Relaxed structures: PbAl2SiO6

In PbAl2SiO6, every Si atom was replaced by Ti or Sn. Each began in the structure of PbAl2SiO6, and the atoms and the lattice relaxed within its symmetry.

PbAl2SiO6 (P-3m1), unstable to distortion according to a learned potential, relaxed in PBE+D3(BJ) (GPAW):
{"group": "P-3m1", "cell": {"a": 3.006, "c": 14.768}, "sites": [["Al", "2d", "1/3", "2/3", 0.2326], ["O", "2c", 0, 0, 0.2724], ["O", "2d", "1/3", "2/3", 0.1169], ["O", "2d", "1/3", "2/3", 0.4437], ["Pb", "1a", 0, 0, 0], ["Si", "1b", 0, 0, 0.5]]}

PbAl2TiO6 (P-3m1), unstable to distortion according to a learned potential, relaxed in PBE+D3(BJ) (GPAW):
{"group": "P-3m1", "cell": {"a": 3.321, "c": 11.897}, "sites": [["Al", "2d", "1/3", "2/3", 0.275], ["O", "2c", 0, 0, 0.3008], ["O", "2d", "1/3", "2/3", 0.1279], ["O", "2d", "1/3", "2/3", 0.4351], ["Pb", "1a", 0, 0, 0], ["Ti", "1b", 0, 0, 0.5]]}

PbAl2SnO6 (P-3m1), unstable to distortion according to a learned potential, relaxed in PBE+D3(BJ) (GPAW):
{"group": "P-3m1", "cell": {"a": 3.425, "c": 12.034}, "sites": [["Al", "2d", "1/3", "2/3", 0.269], ["O", "2c", 0, 0, 0.2987], ["O", "2d", "1/3", "2/3", 0.1258], ["O", "2d", "1/3", "2/3", 0.4312], ["Pb", "1a", 0, 0, 0], ["Sn", "1b", 0, 0, 0.5]]}

PbAl2TiO6 (P-3m1), held on the lattice of PbAl2SiO6, relaxed in PBE+D3(BJ) (GPAW):
{"group": "P-3m1", "cell": {"a": 3.007, "c": 14.764}, "sites": [["Al", "2d", "1/3", "2/3", 0.2322], ["O", "2c", 0, 0, 0.2699], ["O", "2d", "1/3", "2/3", 0.1159], ["O", "2d", "1/3", "2/3", 0.4349], ["Pb", "1a", 0, 0, 0], ["Ti", "1b", 0, 0, 0.5]]}
